Relaxed structures: W3Pd13

In W3Pd13, one W atom in 6 (next to 11 Pd and 1 W) was replaced by Nb or Hf. All runs used one cell of 32 atoms, in which the atoms and the lattice relaxed.

W3Pd13 (Amm2), relaxed in r2SCAN:
{"group": "Amm2", "cell": {"a": 7.622, "b": 7.924, "c": 7.908}, "sites": [["Pd", "2a", 0, 0, 0.5038], ["Pd", "2b", 0.5, 0, 0.4986], ["Pd", "2b", 0.5, 0, 0.9872], ["Pd", "4c", 0.246, 0, 0.2436], ["Pd", "4d", 0, 0.243, 0.7436], ["Pd", "4e", 0.5, 0.2411, 0.7447], ["Pd", "8f", 0.2475, 0.2464, 0.9961], ["W", "2a", 0, 0, 0.9997], ["W", "4c", 0.2468, 0, 0.7488]]}

W3Pd13 (Amm2), relaxed in PBEsol:
{"group": "Amm2", "cell": {"a": 7.621, "b": 7.843, "c": 7.829}, "sites": [["Pd", "2a", 0, 0, 0.5024], ["Pd", "2b", 0.5, 0, 0.4982], ["Pd", "2b", 0.5, 0, 0.9877], ["Pd", "4c", 0.2458, 0, 0.2444], ["Pd", "4d", 0, 0.2416, 0.7443], ["Pd", "4e", 0.5, 0.2429, 0.7446], ["Pd", "8f", 0.2477, 0.2461, 0.9961], ["W", "2a", 0, 0, 0.0041], ["W", "4c", 0.2495, 0, 0.7459]]}

W3Pd13 (Amm2), relaxed in r2SCAN+D3(BJ):
{"group": "Amm2", "cell": {"a": 7.593, "b": 7.874, "c": 7.86}, "sites": [["Pd", "2a", 0, 0, 0.5031], ["Pd", "2b", 0.5, 0, 0.4982], ["Pd", "2b", 0.5, 0, 0.9878], ["Pd", "4c", 0.2466, 0, 0.2439], ["Pd", "4d", 0, 0.2435, 0.7437], ["Pd", "4e", 0.5, 0.2417, 0.7447], ["Pd", "8f", 0.2478, 0.2466, 0.9962], ["W", "2a", 0, 0, 0.0003], ["W", "4c", 0.2472, 0, 0.7482]]}

Nb substituting for W (next to 11 Pd and 1 W) in W3Pd13 (Amm2), 1 in 6, relaxed in r2SCAN:
32
Lattice="0.012 0 7.9267 0 -7.9239 0 7.6456 -3.962 3.9752" pbc="T T T"
Pd 3.837 -9.856 2.026
Pd 0.009 -6.014 2.023
Pd 3.837 -5.992 2.026
Pd 1.878 -3.962 2.038
Pd 0.009 -1.909 2.023
Nb 1.967 -7.924 2.076
Pd 0.009 -7.924 3.95
Pd 5.754 -9.92 4.006
Pd 3.825 -7.924 3.988
Pd 1.902 -5.894 4.015
Pd 5.754 -5.928 4.006
Pd 1.902 -2.03 4.015
Pd 3.831 -3.962 4.082
Pd 1.889 -7.924 6.002
Pd 5.781 -7.924 5.999
Pd 3.826 -5.874 6.002
W 1.886 -3.962 5.957
W 5.781 -3.962 5.965
Pd 3.826 -2.05 6.002
W 7.634 -7.924 7.94
Pd 0.031 -3.962 7.898
Pd 3.804 -3.962 7.939
Pd 5.765 -9.888 7.95
Pd 3.858 -7.924 8.028
Pd 1.887 -6.009 7.963
Pd 5.765 -5.96 7.95
Pd 1.887 -1.915 7.963
W 5.776 -7.924 9.911
Pd 7.646 -9.852 9.971
Pd 7.646 -5.996 9.971
Pd 5.765 -3.962 9.961
W 7.557 -3.962 11.81

Nb substituting for W (next to 11 Pd and 1 W) in W3Pd13 (Amm2), 1 in 6, relaxed in PBEsol:
32
Lattice="0.0103 0 7.8452 0 -7.8401 0 7.6455 -3.9201 3.9326" pbc="T T T"
Pd 3.835 -9.764 2.006
Pd 0.003 -5.956 1.999
Pd 3.835 -5.917 2.006
Pd 1.875 -3.92 2.008
Pd 0.003 -1.884 1.999
Nb 1.967 -7.84 2.06
Pd 3.83 -7.84 3.949
Pd 5.755 -9.824 3.963
Pd 5.755 -5.856 3.963
Pd 1.902 -5.83 3.973
Pd 3.83 -3.92 4.033
Pd 1.902 -2.01 3.973
Pd 1.884 -7.84 5.933
Pd 5.778 -7.84 5.934
Pd 3.828 -5.826 5.938
W 1.912 -3.92 5.923
W 5.754 -3.92 5.926
Pd 3.828 -2.014 5.938
W 7.638 -7.84 7.817
Pd 0.019 -3.92 7.827
Pd 7.65 -3.92 7.849
Pd 5.762 -9.776 7.873
Pd 3.848 -7.84 7.941
Pd 1.89 -5.933 7.877
Pd 5.762 -5.905 7.873
Pd 3.815 -3.92 7.86
Pd 1.89 -1.907 7.877
W 5.744 -7.84 9.835
Pd 7.645 -9.731 9.86
Pd 7.645 -5.949 9.86
Pd 5.771 -3.92 9.853
W 7.586 -3.92 11.669

Nb substituting for W (next to 11 Pd and 1 W) in W3Pd13 (Amm2), 1 in 6, relaxed in r2SCAN+D3(BJ):
32
Lattice="0.0111 0 7.8781 0 -7.8742 0 7.6144 -3.9371 3.9499" pbc="T T T"
Pd 3.821 -9.798 2.013
Pd 0.008 -5.971 2.011
Pd 3.821 -5.95 2.013
Pd 1.874 -3.937 2.023
Pd 0.008 -1.903 2.011
Nb 1.954 -7.874 2.062
Pd 0.008 -7.874 3.931
Pd 5.729 -9.857 3.98
Pd 3.811 -7.874 3.965
Pd 1.896 -5.861 3.989
Pd 5.729 -5.891 3.98
Pd 1.896 -2.013 3.989
Pd 3.815 -3.937 4.05
W 1.882 -3.937 5.926
W 5.753 -3.937 5.932
Pd 1.883 -7.874 5.963
Pd 5.751 -7.874 5.96
Pd 3.811 -5.842 5.963
Pd 3.811 -2.032 5.963
Pd 5.739 -9.826 7.902
W 7.604 -7.874 7.885
Pd 1.881 -5.965 7.913
Pd 5.739 -5.922 7.902
Pd 0.026 -3.937 7.856
Pd 3.792 -3.937 7.894
Pd 1.881 -1.909 7.913
Pd 3.839 -7.874 7.973
Pd 7.614 -9.792 9.908
W 5.746 -7.874 9.856
Pd 7.614 -5.956 9.908
Pd 5.739 -3.937 9.898
W 7.534 -3.937 11.738

Hf substituting for W (next to 11 Pd and 1 W) in W3Pd13 (Amm2), 1 in 6, relaxed in r2SCAN:
32
Lattice="0.0205 0 7.9416 0 -7.9217 0 7.6773 -3.9609 3.9909" pbc="T T T"
Pd 3.867 -9.874 2.033
Pd 3.867 -5.969 2.033
Hf 2.002 -7.922 2.102
Pd 1.884 -3.961 2.051
Pd 5.783 -9.913 4.018
Pd 0.013 -7.922 3.966
Pd 3.856 -7.922 4.026
Pd 5.783 -5.931 4.018
Pd 1.917 -5.866 4.05
Pd 3.859 -3.961 4.1
Pd 1.917 -2.056 4.05
Pd 7.68 -9.967 6.009
Pd 1.895 -7.922 6.018
Pd 5.816 -7.922 6.021
Pd 3.851 -5.875 6.022
Pd 7.68 -5.877 6.009
W 1.909 -3.961 5.977
W 5.823 -3.961 5.983
Pd 3.851 -2.047 6.022
Pd 0.042 -3.961 7.913
Pd 5.798 -9.892 7.965
Pd 3.895 -7.922 8.035
W 7.644 -7.922 7.952
Pd 1.895 -6.006 7.972
Pd 5.798 -5.951 7.965
Pd 3.816 -3.961 7.954
Pd 1.895 -1.916 7.972
W 5.794 -7.922 9.936
Pd 7.673 -9.841 9.993
Pd 7.673 -6.002 9.993
Pd 5.793 -3.961 9.98
W 7.554 -3.961 11.792

Hf substituting for W (next to 11 Pd and 1 W) in W3Pd13 (Amm2), 1 in 6, relaxed in PBEsol:
32
Lattice="0.0192 0 7.8613 0 -7.8359 0 7.6795 -3.9179 3.9493" pbc="T T T"
Pd 3.865 -9.78 2.015
Pd 3.865 -5.891 2.015
Pd 1.88 -3.918 2.019
Hf 2 -7.836 2.087
Pd 5.786 -9.816 3.976
Pd 3.865 -7.836 3.986
Pd 5.786 -5.856 3.976
Pd 1.917 -5.798 4.009
Pd 1.917 -2.038 4.009
Pd 3.861 -3.918 4.053
Pd 7.674 -9.863 5.944
Pd 1.891 -7.836 5.947
Pd 7.674 -5.808 5.944
W 5.795 -3.918 5.944
Pd 5.814 -7.836 5.957
Pd 3.854 -5.826 5.959
W 1.941 -3.918 5.951
Pd 3.854 -2.01 5.959
W 7.655 -7.836 7.824
Pd 0.028 -3.918 7.841
Pd 5.797 -9.775 7.89
Pd 3.885 -7.836 7.95
Pd 1.899 -5.927 7.886
Pd 5.797 -5.897 7.89
Pd 3.831 -3.918 7.877
Pd 7.685 -3.918 7.882
Pd 1.899 -1.909 7.886
Pd 7.676 -9.714 9.882
W 5.76 -7.836 9.862
Pd 7.676 -5.958 9.882
Pd 5.804 -3.918 9.877
W 7.591 -3.918 11.657

Hf substituting for W (next to 11 Pd and 1 W) in W3Pd13 (Amm2), 1 in 6, relaxed in r2SCAN+D3(BJ):
32
Lattice="0.0197 0 7.8928 0 -7.8724 0 7.6464 -3.9362 3.9656" pbc="T T T"
Pd 3.85 -9.816 2.019
Pd 3.85 -5.929 2.019
Pd 1.88 -3.936 2.036
Hf 1.991 -7.872 2.088
Pd 0.013 -7.872 3.946
Pd 5.757 -9.85 3.993
Pd 3.841 -7.872 4.001
Pd 5.757 -5.894 3.993
Pd 1.912 -5.835 4.023
Pd 1.912 -2.038 4.023
Pd 3.843 -3.936 4.069
W 1.902 -3.936 5.944
Pd 7.649 -9.901 5.971
Pd 1.89 -7.872 5.979
Pd 5.787 -7.872 5.981
Pd 3.835 -5.844 5.984
Pd 7.649 -5.844 5.971
W 5.793 -3.936 5.951
Pd 3.835 -2.029 5.984
Pd 5.772 -9.831 7.916
W 7.618 -7.872 7.897
Pd 1.889 -5.963 7.922
Pd 5.772 -5.914 7.916
Pd 0.038 -3.936 7.87
Pd 3.804 -3.936 7.908
Pd 1.889 -1.91 7.922
Pd 3.875 -7.872 7.981
Pd 7.642 -9.782 9.93
W 5.765 -7.872 9.88
Pd 7.642 -5.963 9.93
Pd 5.767 -3.936 9.916
W 7.531 -3.936 11.72
